Relaxed structures: NbWSe4

In NbWSe4, one Se atom in 16 (next to 1 Nb and 2 W) was replaced by As or Sb. All runs used one cell of 24 atoms, in which the atoms and the lattice relaxed.

NbWSe4 (Pmma), relaxed in PBE+D3(BJ) (VASP):
{"group": "Pmma", "cell": {"a": 12.612, "b": 3.351, "c": 5.804}, "sites": [["Nb", "2f", 0.25, 0.5, 0.1748], ["Se", "4i", 0.1139, 0, 0.3356], ["Se", "4j", 0.1195, 0.5, 0.8294], ["W", "2e", 0.25, 0, 0.6572]]}

As substituting for Se (next to 1 Nb and 2 W) in NbWSe4 (Pmma), 1 in 16, relaxed in PBE+D3(BJ) (VASP):
24
Lattice="-0.0148 3.346 5.8027 -0.0148 -3.346 5.8027 12.5606 0 -0.0321" pbc="T T T"
Se 1.408 0.009 1.915
Se 4.841 -0.004 1.928
W 9.43 0.093 1.921
W 3.12 0.006 3.79
Se 7.723 0.002 3.834
Se 11.105 -0.002 3.85
Se 1.474 -1.673 4.787
Se 4.766 -1.673 4.786
Se 1.467 1.673 4.786
Se 4.767 1.673 4.794
Nb 9.414 1.673 4.814
Nb 9.407 -1.673 4.86
Nb 3.124 -1.673 6.786
Se 7.683 -1.673 6.773
As 11.168 -1.673 6.795
Nb 3.109 1.673 6.79
Se 7.782 1.673 6.806
Se 11.043 1.673 6.809
W 9.415 -0.093 7.724
Se 1.394 -0.009 7.718
Se 4.826 0.004 7.731
W 3.105 -0.006 9.593
Se 7.709 -0.002 9.637
Se 11.09 0.002 9.652

Sb substituting for Se (next to 1 Nb and 2 W) in NbWSe4 (Pmma), 1 in 16, relaxed in PBE+D3(BJ) (VASP):
24
Lattice="-0.0072 3.3413 5.7863 -0.0072 -3.3413 5.7863 12.7293 0 -0.0155" pbc="T T T"
Se 1.496 0.007 1.918
Se 4.899 -0.003 1.928
W 9.493 0.067 1.91
W 3.187 0.016 3.812
Se 7.806 -0.008 3.83
Se 11.193 0.006 3.854
Se 1.536 -1.671 4.777
Se 4.85 -1.671 4.77
Se 1.514 1.671 4.779
Se 4.859 1.671 4.78
Nb 9.501 1.671 4.825
Nb 9.472 -1.671 4.871
Nb 3.201 -1.671 6.749
Nb 3.184 1.671 6.748
Se 7.769 -1.671 6.771
Sb 11.588 -1.671 6.801
Se 7.846 1.671 6.805
Se 11.151 1.671 6.786
W 9.486 -0.067 7.697
Se 1.489 -0.007 7.705
Se 4.892 0.003 7.714
W 3.18 -0.016 9.599
Se 7.799 0.008 9.616
Se 11.186 -0.006 9.64
